Relaxed structures: Ta5Au

In Ta5Au, a fraction x of the Au atoms was replaced by Ag. Every composition used one cell of 12 atoms with 2 of these sites, and the atoms and the lattice relaxed.

Ta5Au (P2/m), relaxed in r2SCAN (our DFT code):
{"group": "P2/m", "cell": {"a": 3.432, "b": 4.614, "c": 6.949, "beta": 104.29}, "sites": [["Au", "1e", 0.5, 0.5, 0], ["Ta", "1a", 0, 0, 0], ["Ta", "2m", 0.3338, 0, 0.6678], ["Ta", "2n", 0.167, 0.5, 0.3338]]}

Ta5Au (P2/m), relaxed in PBEsol (our DFT code):
{"group": "P2/m", "cell": {"a": 3.429, "b": 4.563, "c": 6.903, "beta": 104.36}, "sites": [["Au", "1e", 0.5, 0.5, 0], ["Ta", "1a", 0, 0, 0], ["Ta", "2m", 0.3343, 0, 0.6683], ["Ta", "2n", 0.1666, 0.5, 0.3334]]}

Ta5Au (P2/m), relaxed in BEEF-vdW (VASP):
{"group": "P2/m", "cell": {"a": 3.45, "b": 4.65, "c": 7.011, "beta": 104.21}, "sites": [["Au", "1e", 0.5, 0.5, 0], ["Ta", "1a", 0, 0, 0], ["Ta", "2m", 0.3338, 0, 0.6675], ["Ta", "2n", 0.1674, 0.5, 0.335]]}

Ta5Au (P2/m), relaxed in HSEsol (our DFT code):
{"group": "P2/m", "cell": {"a": 3.389, "b": 4.609, "c": 6.897, "beta": 104.19}, "sites": [["Au", "1e", 0.5, 0.5, 0], ["Ta", "1a", 0, 0, 0], ["Ta", "2m", 0.3337, 0, 0.6673], ["Ta", "2n", 0.1671, 0.5, 0.334]]}

Ta5Au (P2/m), relaxed in HSE06 (our DFT code):
{"group": "P2/m", "cell": {"a": 3.403, "b": 4.659, "c": 6.949, "beta": 104.12}, "sites": [["Au", "1e", 0.5, 0.5, 0], ["Ta", "1a", 0, 0, 0], ["Ta", "2m", 0.3335, 0, 0.6671], ["Ta", "2n", 0.1675, 0.5, 0.3346]]}

Ta10AgAu (C2/m), relaxed in BEEF-vdW (VASP):
{"group": "C2/m", "cell": {"a": 6.854, "b": 9.34, "c": 7.033, "beta": 104.06}, "sites": [["Ag", "2a", 0, 0, 0], ["Au", "2b", 0, 0.5, 0], ["Ta", "4e", 0.25, 0.25, 0], ["Ta", "4i", 0.1658, 0, 0.6643], ["Ta", "4i", 0.1663, 0.5, 0.6644], ["Ta", "8j", 0.0832, 0.2498, 0.3328]]}

Ta10AgAu (C2/m), relaxed in HSEsol (our DFT code):
{"group": "C2/m", "cell": {"a": 6.722, "b": 9.262, "c": 6.928, "beta": 104.04}, "sites": [["Ag", "2a", 0, 0, 0], ["Au", "2b", 0, 0.5, 0], ["Ta", "4e", 0.25, 0.25, 0], ["Ta", "4i", 0.1658, 0, 0.6652], ["Ta", "4i", 0.1669, 0.5, 0.6655], ["Ta", "8j", 0.0832, 0.25, 0.3329]]}

Ta10AgAu (C2/m), relaxed in HSE06 (our DFT code):
{"group": "C2/m", "cell": {"a": 6.69, "b": 9.448, "c": 6.991, "beta": 103.91}, "sites": [["Ag", "2a", 0, 0, 0], ["Au", "2b", 0, 0.5, 0], ["Ta", "4e", 0.25, 0.25, 0], ["Ta", "4i", 0.1649, 0, 0.6642], ["Ta", "4i", 0.167, 0.5, 0.6639], ["Ta", "8j", 0.0836, 0.2502, 0.3339]]}

Ta5Ag (P2/m), relaxed in r2SCAN (our DFT code):
{"group": "P2/m", "cell": {"a": 3.402, "b": 4.645, "c": 6.979, "beta": 104.05}, "sites": [["Ag", "1e", 0.5, 0.5, 0], ["Ta", "1a", 0, 0, 0], ["Ta", "2m", 0.3335, 0, 0.6672], ["Ta", "2n", 0.1674, 0.5, 0.3347]]}

Ta5Ag (P2/m), relaxed in PBEsol (our DFT code):
{"group": "P2/m", "cell": {"a": 3.397, "b": 4.588, "c": 6.931, "beta": 104.16}, "sites": [["Ag", "1e", 0.5, 0.5, 0], ["Ta", "1a", 0, 0, 0], ["Ta", "2m", 0.334, 0, 0.6679], ["Ta", "2n", 0.1672, 0.5, 0.3344]]}

Ta5Ag (P2/m), relaxed in BEEF-vdW (VASP):
{"group": "P2/m", "cell": {"a": 3.419, "b": 4.68, "c": 7.045, "beta": 103.98}, "sites": [["Ag", "1e", 0.5, 0.5, 0], ["Ta", "1a", 0, 0, 0], ["Ta", "2m", 0.3334, 0, 0.6669], ["Ta", "2n", 0.1681, 0.5, 0.3361]]}

Ta5Ag (P2/m), relaxed in HSEsol (our DFT code):
{"group": "P2/m", "cell": {"a": 3.342, "b": 4.658, "c": 6.94, "beta": 103.88}, "sites": [["Ag", "1e", 0.5, 0.5, 0], ["Ta", "1a", 0, 0, 0], ["Ta", "2m", 0.3329, 0, 0.6663], ["Ta", "2n", 0.1679, 0.5, 0.3354]]}
